Orthorhombic SrCrFeO4 from first principles

The starting structure is that of BaFe2O4 (Cmc21), with the Fe on one of its sites replaced by Cr, and Ba replaced by Sr.

Method
VASP relaxed the atoms and the lattice in PBE+U, with PBE PAW potentials (O, Cr_pv, Fe_pv, Sr_sv), a 520 eV cutoff, Gaussian smearing of 0.05 eV, U = 3.7 eV on Cr d, U = 5.3 eV on Fe d and 3×3×4 k-points along the computed cell's own vectors. r2SCAN was run once at that geometry, with no U, from the same starting spins. Its potential for Cr has the 3p shell in the core. The spins are collinear and spin–orbit coupling is left out, so no moment has an orbital part. An atom's moment is the part within a sphere round it, so the atoms' moments needn't add up to the cell's. In a test, such moments on V to Ni lay typically 0.2 to 0.4 μB from measured ordered moments. In a test, a search of spin orders like the one below ended with antiparallel spins for three in four known antiferromagnets, and with parallel ones for seven in eight ferromagnets.

Computing times, on virtual CPUs of a shared Intel Xeon server
Method | k-points | Work | Runs | Total CPU time
PBE+U (VASP) | 3×3×4 | 1 cell of 28 atoms, relaxed | 11 | 10 h
r2SCAN (VASP) | 3×3×4 | 1 cell of 28 atoms, fixed geometry | 1 | 2.7 h
A total includes any relaxation, mostly from another method's geometry, and further runs for band edges, spin states, other properties or references, whose cells and meshes can differ.

A machine-learned potential finds that the relaxed structure, once disturbed, distorts and gains about 13 meV per atom or more. The PBE+U formation energy is against the pure elements, each relaxed by the same method but with no U on Cr or Fe. It includes the fitted corrections of Wang et al. (2021) that the Materials Project uses: −0.687 eV for each O, −1.999 eV for each Cr and −2.256 eV for each Fe. In a test on known compounds, such values lay typically 0.05 eV per atom from measured enthalpies, and over 0.18 in one case of ten. It doesn't show whether the crystal is stable against other compounds.

Structure
The crystal is orthorhombic (Cmc21). Its 28-atom cell in POSCAR format:
SrCrFeO4
1.0
4.0362 -9.4128 0
4.0362 9.4128 0
0 0 5.4605
O Cr Fe Sr
16 4 4 4
Direct
0.2701 0.7299 0.8852
0.7299 0.2701 0.3852
0.4466 0.5534 0.7511
0.5534 0.4466 0.2511
0.4881 0.0923 0.9086
0.5119 0.9077 0.4086
0.9077 0.5119 0.9086
0.0923 0.4881 0.4086
0.3294 0.0693 0.3874
0.6706 0.9307 0.8874
0.9307 0.6706 0.3874
0.0693 0.3294 0.8874
0.1748 0.2522 0.3883
0.8252 0.7478 0.8883
0.7478 0.8252 0.3883
0.2522 0.1748 0.8883
0.4993 0.069 0.2532
0.5007 0.931 0.7532
0.931 0.5007 0.2532
0.069 0.4993 0.7532
0.3165 0.224 0.2227
0.6835 0.776 0.7227
0.776 0.6835 0.2227
0.224 0.3165 0.7227
0.6191 0.3809 0.706
0.3809 0.6191 0.206
0.1275 0.8725 0.7524
0.8725 0.1275 0.2524

Spin moments in μB, in the same order of atoms:
PBE+U: 0.00 0.00 0.00 0.00 −0.04 −0.04 0.04 0.04 −0.12 −0.12 0.12 0.12 0.00 0.00 0.00 0.00 2.85 2.85 −2.85 −2.85 −4.11 −4.11 4.11 4.11 0.00 0.00 0.00 0.00
r2SCAN: 0.00 0.00 0.00 0.00 −0.01 −0.01 0.01 0.01 −0.13 −0.13 0.13 0.13 0.00 0.00 0.00 0.00 2.71 2.71 −2.71 −2.71 −3.83 −3.83 3.83 3.83 0.00 0.00 0.00 0.00

Results
Net spin moment of the 28-atom cell: PBE+U gives 0.00 μB, r2SCAN gives 0.00 μB
Formation energy: PBE+U gives −2.232 eV/atom
Volume: PBE+U gives 14.82 Å³ per atom

In PBE+U the state given has antiparallel spins that cancel, and a gap at the computed k-points. Its spins started with sizes of 4 μB on Cr and 5 μB on Fe. The crystal was first relaxed from a start with parallel spins, and two other patterns of signs were then tried at that geometry. The lower lay 139 meV per atom of Cr or Fe below the first state, so it was relaxed in its turn and is the one given. The first had parallel spins, with a net moment of 32.00 μB for this cell. An order that wasn't tried may lie lower. The relaxation kept the symmetry of the atoms and their starting spins. Any distortions of under 0.02 Å were then averaged out.